Relaxed structures: GaAl2P2As

Biaxial strain was applied to GaAl2P2As in the (001) plane. Positive strain is tensile. Indices refer to the conventional cell of the ordered crystal (Cm). The atoms and the rest of the lattice relaxed, so that the only stress is the imposed one.

GaAl2P2As (Cm), +1% biaxial strain in the (001) plane, relaxed in PBE (VASP):
12
Lattice="-3.9772 0.0001 0 0 -0.0044 6.4446 1.9883 10.3324 0.0002" pbc="T T T"
Al 0 4.664 0.059
As 0 2.288 0.811
P -1.988 5.789 0.807
P 0 9.146 0.784
Al -1.989 5.811 3.199
Ga -0.001 9.173 3.201
Al 0 2.225 3.283
P -1.989 1.1 4.018
As 0 4.601 4.03
P -1.99 8.061 4.021
Ga -1.989 1.069 6.414
Al -1.989 8.041 6.431

GaAl2P2As (Cm), +2% biaxial strain in the (001) plane, relaxed in PBE (VASP):
{"group": "Cm", "cell": {"a": 20.869, "b": 4.017, "c": 6.419, "beta": 90.04}, "sites": [["Al", "2a", 0.1077, 0, 0.5103], ["Al", "2a", 0.2257, 0, 0.01], ["Al", "2a", 0.2813, 0.5, 0.4975], ["Al", "2a", 0.3893, 0.5, 0.9989], ["As", "2a", 0.1107, 0, 0.1249], ["As", "2a", 0.2228, 0, 0.6242], ["Ga", "2a", 0.0519, 0.5, 0.9962], ["Ga", "2a", 0.444, 0, 0.4973], ["P", "2a", 0.0533, 0.5, 0.6225], ["P", "2a", 0.2802, 0.5, 0.1243], ["P", "2a", 0.3901, 0.5, 0.6232], ["P", "2a", 0.4426, 0, 0.1208]]}

GaAl2P2As (Cm), +3% biaxial strain in the (001) plane, relaxed in PBE (VASP):
12
Lattice="-4.056 0.0001 0 0 -0.0044 6.3945 2.0276 10.537 0.0004" pbc="T T T"
Al 0 4.759 0.069
As 0 2.334 0.793
P -2.028 5.905 0.79
P 0 9.326 0.767
Al -2.028 5.927 3.188
Ga 0 9.356 3.185
Al 0 2.267 3.269
P -2.028 1.122 3.975
As -0.001 4.694 3.985
P -2.028 8.22 3.981
Ga -2.028 1.089 6.375
Al -2.028 8.199 6.394

GaAl2P2As (Cm), +3% biaxial strain in the (001) plane, other dimensions held, relaxed in PBE (VASP):
12
Lattice="-4.056 0.0001 -0.0001 0.0001 -0.0047 6.4718 2.0276 10.537 -0.0001" pbc="T T T"
Al 0 4.759 0.063
As 0 2.334 0.808
P -2.028 5.905 0.805
P 0 9.326 0.781
Al -2.028 5.926 3.219
Ga 0 9.356 3.22
Al 0 2.268 3.302
P -2.028 1.123 4.029
As 0 4.694 4.039
P -2.028 8.218 4.034
Ga -2.028 1.09 6.448
Al -2.028 8.198 6.465
